Relaxed structures: CdHg3Zn2Te6

In CdHg3Zn2Te6, every Te atom was replaced by O, S or Se. Each began in the structure of CdHg3Zn2Te6, and the atoms and the lattice relaxed within its symmetry.

CdHg3Zn2O6 (P3m1), relaxed in PBEsol (VASP):
{"group": "P3m1", "cell": {"a": 3.412, "c": 18.001}, "sites": [["Cd", "1a", 0, 0, 0.4901], ["Hg", "1a", 0, 0, 0.1682], ["Hg", "1b", "1/3", "2/3", 0.6629], ["Hg", "1b", "1/3", "2/3", 0.9858], ["O", "1a", 0, 0, 0.0477], ["O", "1a", 0, 0, 0.3694], ["O", "1a", 0, 0, 0.7246], ["O", "1b", "1/3", "2/3", 0.2298], ["O", "1b", "1/3", "2/3", 0.5415], ["O", "1b", "1/3", "2/3", 0.863], ["Zn", "1a", 0, 0, 0.831], ["Zn", "1b", "1/3", "2/3", 0.3362]]}

CdHg3Zn2S6 (P3m1), relaxed in r2SCAN (VASP):
{"group": "P3m1", "cell": {"a": 4.041, "c": 20.149}, "sites": [["Cd", "1a", 0, 0, 0.4945], ["Hg", "1a", 0, 0, 0.1691], ["Hg", "1b", "1/3", "2/3", 0.6677], ["Hg", "1b", "1/3", "2/3", 0.9927], ["S", "1a", 0, 0, 0.0436], ["S", "1a", 0, 0, 0.3684], ["S", "1a", 0, 0, 0.718], ["S", "1b", "1/3", "2/3", 0.2193], ["S", "1b", "1/3", "2/3", 0.5421], ["S", "1b", "1/3", "2/3", 0.8665], ["Zn", "1a", 0, 0, 0.8335], ["Zn", "1b", "1/3", "2/3", 0.3346]]}

CdHg3Zn2S6 (P3m1), relaxed in PBEsol (VASP):
{"group": "P3m1", "cell": {"a": 4.015, "c": 19.962}, "sites": [["Cd", "1a", 0, 0, 0.4946], ["Hg", "1a", 0, 0, 0.1693], ["Hg", "1b", "1/3", "2/3", 0.6678], ["Hg", "1b", "1/3", "2/3", 0.993], ["S", "1a", 0, 0, 0.0435], ["S", "1a", 0, 0, 0.3684], ["S", "1a", 0, 0, 0.7175], ["S", "1b", "1/3", "2/3", 0.219], ["S", "1b", "1/3", "2/3", 0.5419], ["S", "1b", "1/3", "2/3", 0.8665], ["Zn", "1a", 0, 0, 0.8336], ["Zn", "1b", "1/3", "2/3", 0.3351]]}

CdHg3Zn2Se6 (P3m1), relaxed in PBEsol (VASP):
{"group": "P3m1", "cell": {"a": 4.206, "c": 20.874}, "sites": [["Cd", "1a", 0, 0, 0.495], ["Hg", "1a", 0, 0, 0.1693], ["Hg", "1b", "1/3", "2/3", 0.6678], ["Hg", "1b", "1/3", "2/3", 0.9936], ["Se", "1a", 0, 0, 0.0432], ["Se", "1a", 0, 0, 0.3686], ["Se", "1a", 0, 0, 0.7166], ["Se", "1b", "1/3", "2/3", 0.2179], ["Se", "1b", "1/3", "2/3", 0.5417], ["Se", "1b", "1/3", "2/3", 0.867], ["Zn", "1a", 0, 0, 0.8339], ["Zn", "1b", "1/3", "2/3", 0.3354]]}
